Relaxed structures: InGaZnO4

In InGaZnO4, every In atom was replaced by Al or Sc. Each began in the structure of InGaZnO4, and the atoms and the lattice relaxed within its symmetry.

AlGaZnO4 (R3m), relaxed in r2SCAN (our DFT code):
{"group": "R3m", "cell": {"a": 3.113, "c": 25.703}, "sites": [["Al", "3a", 0, 0, 0.2143], ["Ga", "3a", 0, 0, 0.4333], ["O", "3a", 0, 0, 0.1019], ["O", "3a", 0, 0, 0.3559], ["O", "3a", 0, 0, 0.513], ["O", "3a", 0, 0, 0.9171], ["Zn", "3a", 0, 0, 0.993]]}

ScGaZnO4 (R3m), relaxed in r2SCAN (our DFT code):
{"group": "R3m", "cell": {"a": 3.271, "c": 25.518}, "sites": [["Ga", "3a", 0, 0, 0.4322], ["O", "3a", 0, 0, 0.0995], ["O", "3a", 0, 0, 0.355], ["O", "3a", 0, 0, 0.5089], ["O", "3a", 0, 0, 0.9209], ["Sc", "3a", 0, 0, 0.2145], ["Zn", "3a", 0, 0, 0.9975]]}

ScGaZnO4 (R3m), held on the lattice of InGaZnO4, relaxed in r2SCAN (our DFT code):
{"group": "R3m", "cell": {"a": 3.311, "c": 25.763}, "sites": [["Ga", "3a", 0, 0, 0.4323], ["O", "3a", 0, 0, 0.0996], ["O", "3a", 0, 0, 0.3552], ["O", "3a", 0, 0, 0.5089], ["O", "3a", 0, 0, 0.9207], ["Sc", "3a", 0, 0, 0.2143], ["Zn", "3a", 0, 0, 0.9976]]}

ScGaZnO4 (R3m), held on the lattice of InGaZnO4, relaxed in LDA (Quantum ESPRESSO):
{"group": "R3m", "cell": {"a": 3.278, "c": 25.489}, "sites": [["Ga", "3a", 0, 0, 0.5676], ["O", "3a", 0, 0, 0.0795], ["O", "3a", 0, 0, 0.4906], ["O", "3a", 0, 0, 0.6452], ["O", "3a", 0, 0, 0.9], ["Sc", "3a", 0, 0, 0.7856], ["Zn", "3a", 0, 0, 0.0028]]}
